Relaxed structures: Zr2Sn3S7Se3

Sheets with different numbers of layers were taken from layered Zr2Sn3S7Se3, stacked as in the bulk. Each sheet stands free in vacuum, and its atoms and in-plane lattice relaxed.

Zr2Sn3S7Se3 (Cm), relaxed in rVV10 (our DFT code):
{"group": "Cm", "cell": {"a": 22.924, "b": 3.773, "c": 8.897, "beta": 106.49}, "sites": [["S", "2a", 0.0191, 0, 0.7173], ["S", "2a", 0.0793, 0.5, 0.0754], ["S", "2a", 0.1146, 0.5, 0.5211], ["S", "2a", 0.2139, 0, 0.3155], ["S", "2a", 0.2805, 0.5, 0.6774], ["S", "2a", 0.4183, 0, 0.9132], ["S", "2a", 0.4878, 0.5, 0.2768], ["Se", "2a", 0.1873, 0, 0.9005], ["Se", "2a", 0.316, 0.5, 0.104], ["Se", "2a", 0.3874, 0, 0.5016], ["Sn", "2a", 0.1971, 0, 0.596], ["Sn", "2a", 0.2973, 0.5, 0.3984], ["Sn", "2a", 0.4054, 0, 0.2097], ["Zr", "2a", 0.0984, 0.5, 0.8068], ["Zr", "2a", 0.4975, 0.5, 0.9862]]}

Zr2Sn3S7Se3 (Cm), relaxed in r2SCAN+D3(BJ) (our DFT code):
{"group": "Cm", "cell": {"a": 22.737, "b": 3.71, "c": 8.839, "beta": 104.82}, "sites": [["S", "2a", 0.0157, 0, 0.7249], ["S", "2a", 0.0817, 0.5, 0.0803], ["S", "2a", 0.2206, 0, 0.3256], ["S", "2a", 0.2831, 0.5, 0.6786], ["S", "2a", 0.3824, 0, 0.4782], ["S", "2a", 0.4216, 0, 0.9276], ["S", "2a", 0.4805, 0.5, 0.2803], ["Se", "2a", 0.1142, 0.5, 0.5043], ["Se", "2a", 0.1831, 0, 0.8888], ["Se", "2a", 0.3139, 0.5, 0.1068], ["Sn", "2a", 0.096, 0.5, 0.7933], ["Sn", "2a", 0.2018, 0, 0.5993], ["Sn", "2a", 0.3018, 0.5, 0.4036], ["Zr", "2a", 0.0021, 0, 0.0109], ["Zr", "2a", 0.4014, 0, 0.1973]]}

Zr2Sn3S7Se3 (Cm), relaxed in LDA (CP2K):
{"group": "Cm", "cell": {"a": 22.17, "b": 3.662, "c": 8.626, "beta": 106.61}, "sites": [["S", "2a", 0.0181, 0, 0.7146], ["S", "2a", 0.0804, 0.5, 0.0796], ["S", "2a", 0.1131, 0.5, 0.5177], ["S", "2a", 0.213, 0, 0.3127], ["S", "2a", 0.2806, 0.5, 0.6782], ["S", "2a", 0.4167, 0, 0.9106], ["S", "2a", 0.4892, 0.5, 0.2808], ["Se", "2a", 0.1887, 0, 0.9032], ["Se", "2a", 0.3161, 0.5, 0.1034], ["Se", "2a", 0.3876, 0, 0.5023], ["Sn", "2a", 0.1965, 0, 0.5954], ["Sn", "2a", 0.2973, 0.5, 0.3973], ["Sn", "2a", 0.4059, 0, 0.21], ["Zr", "2a", 0.0988, 0.5, 0.8076], ["Zr", "2a", 0.4978, 0.5, 0.9866]]}

A sheet of Zr2Sn3S7Se3 (Cm), 1 layer, relaxed in HSE06+D3 (VASP):
15
Lattice="16.1522 -0.0003 0 -0.423 3.6725 0 0 0 16.2264" pbc="T T F"
Se 4.267 0.491 6.476
S 0.832 1.956 6.48
S 13.474 3.413 6.647
S 10.628 1.224 6.72
S 7.269 2.698 6.676
Zr 15.689 3.668 7.844
Sn 6.42 0.739 8.1
Sn 2.951 2.201 8.061
Sn 9.367 2.939 8.135
Zr 12.794 1.474 8.173
S 2.054 0.237 9.412
S 14.987 1.726 9.391
S 8.51 0.98 9.562
Se 5.087 2.446 9.677
Se 11.506 3.186 9.79

A sheet of Zr2Sn3S7Se3 (Cm), 1 layer, relaxed in rVV10 (our DFT code):
15
Lattice="16.4326 -0.0041 0 -0.4312 3.7437 0 0 0 16.2264" pbc="T T F"
Se 4.335 0.499 6.423
S 0.803 1.989 6.415
S 7.411 2.75 6.642
S 13.672 3.471 6.646
S 10.855 1.25 6.718
Zr 15.937 3.732 7.766
Sn 6.537 0.753 8.101
Sn 2.995 2.242 8.069
Zr 13.042 1.502 8.223
Sn 9.55 2.997 8.152
S 2.033 0.234 9.41
S 15.274 1.759 9.376
S 8.658 0.997 9.619
Se 5.167 2.492 9.731
Se 11.74 3.249 9.855

A sheet of Zr2Sn3S7Se3 (Cm), 1 layer, relaxed in r2SCAN+D3(BJ) (our DFT code):
15
Lattice="16.1865 -0.0059 0 -0.4251 3.6913 0 0 0 16.2264" pbc="T T F"
Se 4.278 0.493 6.463
S 0.832 1.966 6.483
S 13.507 3.426 6.645
S 10.65 1.227 6.715
S 7.288 2.709 6.667
Zr 15.721 3.681 7.849
Sn 6.432 0.741 8.097
Sn 2.957 2.211 8.057
Sn 9.385 2.951 8.141
Zr 12.819 1.476 8.169
S 2.059 0.237 9.418
S 15.013 1.729 9.396
S 8.524 0.982 9.575
Se 5.095 2.457 9.681
Se 11.532 3.198 9.789

A sheet of Zr2Sn3S7Se3 (Cm), 1 layer, relaxed in LDA (CP2K):
15
Lattice="15.9193 -0.008 0 -0.4186 3.6347 0 0 0 16.2264" pbc="T T F"
S 0.802 1.934 6.413
Se 4.201 0.484 6.463
S 7.184 2.669 6.668
S 13.203 3.362 6.691
S 10.523 1.212 6.755
Zr 15.433 3.619 7.739
Sn 6.326 0.729 8.093
Sn 2.902 2.176 8.062
Sn 9.252 2.907 8.154
Zr 12.632 1.455 8.268
S 14.839 1.709 9.345
S 1.962 0.226 9.373
S 8.385 0.966 9.586
Se 5.006 2.418 9.677
Se 11.354 3.149 9.857

A sheet of Zr2Sn3S7Se3 (Cm), 2 layers, relaxed in HSE06+D3 (VASP):
30
Lattice="16.1498 -0.0001 0 -0.4229 3.6716 0 0 0 22.1934" pbc="T T F"
Se 4.251 0.49 6.359
S 0.838 1.957 6.411
S 10.639 1.225 6.542
S 7.266 2.697 6.51
S 13.528 3.418 6.505
Zr 15.702 3.669 7.792
Sn 6.424 0.74 7.941
Zr 12.804 1.475 7.997
Sn 2.953 2.2 7.961
Sn 9.372 2.94 7.955
S 2.075 0.239 9.336
S 14.956 1.723 9.302
S 8.523 0.982 9.385
Se 5.112 2.449 9.533
Se 11.508 3.186 9.603
Se 10.647 1.226 12.633
S 7.252 2.695 12.635
S 4.187 0.482 12.721
S 0.884 1.962 12.761
S 13.661 3.434 12.756
Zr 6.371 0.734 13.987
Sn 0.049 0.006 14.183
Sn 12.827 1.477 14.199
Zr 3.046 2.211 14.216
Sn 9.359 2.938 14.232
S 5.205 2.46 15.504
S 8.452 0.973 15.576
S 14.933 1.72 15.622
Se 2.179 0.251 15.835
Se 11.523 3.187 15.802

A sheet of Zr2Sn3S7Se3 (Cm), 2 layers, relaxed in rVV10 (our DFT code):
30
Lattice="16.4592 -0.0034 0 -0.4317 3.7484 0 0 0 22.1934" pbc="T T F"
Se 4.305 0.496 6.439
S 0.81 1.992 6.509
S 10.876 1.253 6.631
S 7.404 2.752 6.583
S 13.783 3.486 6.602
Zr 15.986 3.74 7.887
Sn 6.54 0.753 8.057
Zr 13.076 1.506 8.11
Sn 2.991 2.243 8.11
Sn 9.56 3 8.065
S 15.237 1.755 9.429
S 2.056 0.237 9.499
S 8.688 1.001 9.543
Se 5.2 2.498 9.712
Se 11.768 3.254 9.742
Se 10.808 1.245 12.482
S 7.34 2.744 12.514
S 13.944 3.505 12.543
S 4.265 0.491 12.615
S 0.972 2.011 12.584
Zr 6.478 0.746 13.87
Sn 0.079 0.009 14.015
Sn 13.087 1.507 14.038
Zr 3.129 2.259 14.136
Sn 9.54 2.998 14.172
S 5.306 2.51 15.419
S 8.571 0.987 15.516
S 15.232 1.754 15.496
Se 11.784 3.256 15.726
Se 2.232 0.257 15.751

A sheet of Zr2Sn3S7Se3 (Cm), 2 layers, relaxed in r2SCAN+D3(BJ) (our DFT code):
30
Lattice="16.1882 -0.0055 0 -0.4251 3.691 0 0 0 22.1934" pbc="T T F"
Se 4.256 0.49 6.441
S 0.838 1.966 6.523
S 10.663 1.228 6.604
S 7.28 2.708 6.578
S 13.587 3.435 6.579
Zr 15.743 3.683 7.915
Sn 6.437 0.741 8.023
Sn 9.392 2.952 8.028
Zr 12.836 1.478 8.051
Sn 2.957 2.211 8.055
S 14.97 1.724 9.406
S 2.086 0.24 9.452
S 8.544 0.984 9.472
Se 5.127 2.461 9.628
Se 11.541 3.199 9.661
Se 10.657 1.227 12.549
S 4.211 0.485 12.638
S 0.893 1.973 12.646
S 7.264 2.707 12.574
S 13.692 3.447 12.639
Zr 6.385 0.735 13.93
Sn 0.049 0.006 14.075
Sn 12.856 1.481 14.099
Zr 3.049 2.221 14.121
Sn 9.378 2.95 14.167
S 5.2 2.469 15.437
S 8.471 0.976 15.522
S 14.968 1.724 15.525
Se 2.175 0.251 15.735
Se 11.563 3.202 15.722

A sheet of Zr2Sn3S7Se3 (Cm), 2 layers, relaxed in LDA (CP2K):
30
Lattice="15.9498 -0.007 0 -0.4192 3.6397 0 0 0 22.1934" pbc="T T F"
Se 4.158 0.479 6.597
S 0.792 1.935 6.634
S 7.163 2.669 6.721
S 13.334 3.38 6.735
S 10.526 1.212 6.76
Zr 15.479 3.627 7.998
Sn 6.321 0.728 8.162
Zr 12.657 1.458 8.229
Sn 2.884 2.176 8.218
Sn 9.257 2.91 8.172
S 14.771 1.701 9.522
S 1.984 0.229 9.591
S 8.413 0.969 9.619
Se 5.031 2.423 9.772
Se 11.391 3.156 9.832
Se 10.472 1.206 12.421
S 7.133 2.666 12.421
S 4.128 0.475 12.534
S 0.956 1.954 12.491
S 13.52 3.401 12.454
Zr 6.286 0.724 13.766
Sn 0.092 0.011 13.898
Sn 12.684 1.461 13.918
Zr 3.037 2.194 14.041
Sn 9.25 2.909 14.068
S 14.773 1.701 15.343
S 5.168 2.439 15.298
S 8.316 0.958 15.393
Se 2.156 0.248 15.622
Se 11.439 3.161 15.564
